Relaxed structures: RbAlS2

In RbAlS2, a fraction x of the S atoms was replaced by Se. Every composition used one cell of 8 atoms with 4 of these sites, and the atoms and the lattice relaxed.

Rb2Al2SeS3 (Pm), relaxed in HSE06 (VASP):
{"group": "Pm", "cell": {"a": 7.165, "b": 5.864, "c": 7.276, "beta": 119.35}, "sites": [["Al", "2c", 0.0046, 0.2468, 0.611], ["Rb", "1a", 0.3624, 0, 0.1842], ["Rb", "1b", 0.6287, 0.5, 0.8001], ["S", "1a", 0.2149, 0, 0.5605], ["S", "1a", 0.8176, 0, 0.6959], ["S", "1b", 0.1872, 0.5, 0.8715], ["Se", "1b", 0.78, 0.5, 0.3335]]}

Rb2Al2SeS3 (Pm), relaxed in PBEsol (VASP):
{"group": "Pm", "cell": {"a": 7.023, "b": 5.83, "c": 7.126, "beta": 119.43}, "sites": [["Al", "2c", 0.0051, 0.247, 0.6125], ["Rb", "1a", 0.3668, 0, 0.1805], ["Rb", "1b", 0.6213, 0.5, 0.7892], ["S", "1a", 0.2247, 0, 0.5653], ["S", "1a", 0.8124, 0, 0.699], ["S", "1b", 0.191, 0.5, 0.8818], ["Se", "1b", 0.7735, 0.5, 0.3267]]}

Rb2Al2SeS3 (Pm), relaxed in r2SCAN (VASP):
{"group": "Pm", "cell": {"a": 7.115, "b": 5.843, "c": 7.156, "beta": 119.06}, "sites": [["Al", "2c", 0.0053, 0.2469, 0.6136], ["Rb", "1a", 0.3703, 0, 0.1812], ["Rb", "1b", 0.615, 0.5, 0.7857], ["S", "1a", 0.2219, 0, 0.5676], ["S", "1a", 0.8143, 0, 0.6972], ["S", "1b", 0.1846, 0.5, 0.8791], ["Se", "1b", 0.7832, 0.5, 0.3297]]}

Rb2Al2Se3S (Pm), relaxed in HSE06 (VASP):
{"group": "Pm", "cell": {"a": 7.334, "b": 6.003, "c": 7.387, "beta": 119.59}, "sites": [["Al", "2c", 0.9974, 0.2466, 0.6082], ["Rb", "1a", 0.3735, 0, 0.1793], ["Rb", "1b", 0.6294, 0.5, 0.803], ["S", "1a", 0.8069, 0, 0.6751], ["Se", "1a", 0.2284, 0, 0.5655], ["Se", "1b", 0.1807, 0.5, 0.892], ["Se", "1b", 0.7864, 0.5, 0.3362]]}

Rb2Al2Se3S (Pm), relaxed in r2SCAN (VASP):
{"group": "Pm", "cell": {"a": 7.231, "b": 5.983, "c": 7.283, "beta": 119.05}, "sites": [["Al", "2c", 0.611, 0.2533, 0.9975], ["Rb", "1a", 0.7882, 0, 0.6164], ["Rb", "1b", 0.1767, 0.5, 0.3868], ["S", "1b", 0.6821, 0.5, 0.8069], ["Se", "1a", 0.3341, 0, 0.7849], ["Se", "1a", 0.8995, 0, 0.1799], ["Se", "1b", 0.5651, 0.5, 0.2301]]}

RbAlSe2 (Ama2), relaxed in HSE06 (VASP):
{"group": "Ama2", "cell": {"a": 6.093, "b": 12.91, "c": 7.442}, "sites": [["Al", "4a", 0, 0, 0.6063], ["Rb", "4b", 0.25, 0.3192, 0.4928], ["Se", "4b", 0.25, 0.0972, 0.7888], ["Se", "4b", 0.25, 0.3926, 0.9459]]}

RbAlSe2 (Ama2), relaxed in PBEsol (VASP):
{"group": "Ama2", "cell": {"a": 6.056, "b": 12.641, "c": 7.26}, "sites": [["Al", "4a", 0, 0, 0.608], ["Rb", "4b", 0.25, 0.3148, 0.4842], ["Se", "4b", 0.25, 0.0994, 0.7976], ["Se", "4b", 0.25, 0.388, 0.944]]}

RbAlSe2 (Ama2), relaxed in r2SCAN (VASP):
{"group": "Ama2", "cell": {"a": 6.075, "b": 12.892, "c": 7.262}, "sites": [["Al", "4a", 0, 0, 0.6093], ["Rb", "4b", 0.25, 0.3108, 0.4826], ["Se", "4b", 0.25, 0.0967, 0.7975], ["Se", "4b", 0.25, 0.3917, 0.9444]]}
